Monoclinic Na4CoO3 from first principles

The starting structure is Materials Project mp-18762.

Method
VASP relaxed the atoms and the lattice in PBE+U, with PBE PAW potentials (O, Na_pv, Co), a 520 eV cutoff, Gaussian smearing of 0.05 eV, U = 3.32 eV on Co d and 5×5×3 k-points along the computed cell's own vectors. r2SCAN was run once at that geometry, with no U, from the same starting spins. The spins are collinear and spin–orbit coupling is left out, so no moment has an orbital part. An atom's moment is the part within a sphere round it, so the atoms' moments needn't add up to the cell's. In a test, such moments on V to Ni lay typically 0.2 to 0.4 μB from measured ordered moments. In a test, a search of spin orders like the one below ended with antiparallel spins for three in four known antiferromagnets, and with parallel ones for seven in eight ferromagnets.

Computing times, on virtual CPUs of a shared Intel Xeon server
Method | k-points | Work | Runs | Total CPU time
PBE+U (VASP) | 5×5×3 | 1 cell of 16 atoms, relaxed | 6 | 1.8 h
r2SCAN (VASP) | 5×5×3 | 1 cell of 16 atoms, fixed geometry | 1 | 68 min
A total includes any relaxation, mostly from another method's geometry, and further runs for band edges, spin states, other properties or references, whose cells and meshes can differ.

The PBE+U formation energy is against the pure elements, each relaxed by the same method but with no U on Co. It includes the fitted corrections of Wang et al. (2021) that the Materials Project uses: −0.687 eV for each O and −1.638 eV for each Co. In a test on known compounds, such values lay typically 0.05 eV per atom from measured enthalpies, and over 0.18 in one case of ten. It doesn't show whether the crystal is stable against other compounds.

Structure
The crystal is monoclinic (Cc). Its 16-atom cell in fractional coordinates:
a, b, c = 6.262, 6.262, 8.216 Å; α, β, γ = 110.94°, 110.94°, 55.04°
O 0.6955 0.6844 0.5459
O 0.2566 0.3603 0.7308
O 0.0278 0.0064 0.7715
O 0.0064 0.0278 0.2715
O 0.3603 0.2566 0.2308
O 0.6844 0.6955 0.0459
Na 0.2405 0.9295 0.0663
Na 0.3324 0.6456 0.3811
Na 0.4366 0.0985 0.4754
Na 0.4743 0.8951 0.787
Na 0.9295 0.2405 0.5663
Na 0.0985 0.4366 0.9754
Na 0.6456 0.3324 0.8811
Na 0.8951 0.4743 0.287
Co 0.7077 0.0038 0.1869
Co 0.0038 0.7077 0.6869

Spin moments in μB, in the same order of atoms:
PBE+U: −0.10 −0.11 −0.15 0.15 0.11 0.10 0.00 0.00 0.00 0.00 0.00 0.00 0.00 0.00 2.57 −2.57
r2SCAN: −0.13 −0.15 −0.20 0.20 0.15 0.13 0.00 0.00 0.00 0.00 0.00 0.00 0.00 0.00 2.52 −2.52

Results
Net spin moment of the 16-atom cell: PBE+U gives 0.00 μB, r2SCAN gives 0.00 μB
Formation energy: PBE+U gives −1.492 eV/atom
Volume: PBE+U gives 15.10 Å³ per atom

In PBE+U the state given has antiparallel spins that cancel, and a gap at the computed k-points. Its spins started with sizes of 4 μB on Co. The crystal was first relaxed from a start with parallel spins, and one other pattern of signs was then tried at that geometry. That lay 1 meV per atom of Co below the first state, so it was relaxed in its turn and is the one given. The first had parallel spins, with a net moment of 6.00 μB for this cell. So small a difference leaves the true order open. The relaxation kept the symmetry of the atoms and their starting spins. Any distortions of under 0.02 Å were then averaged out.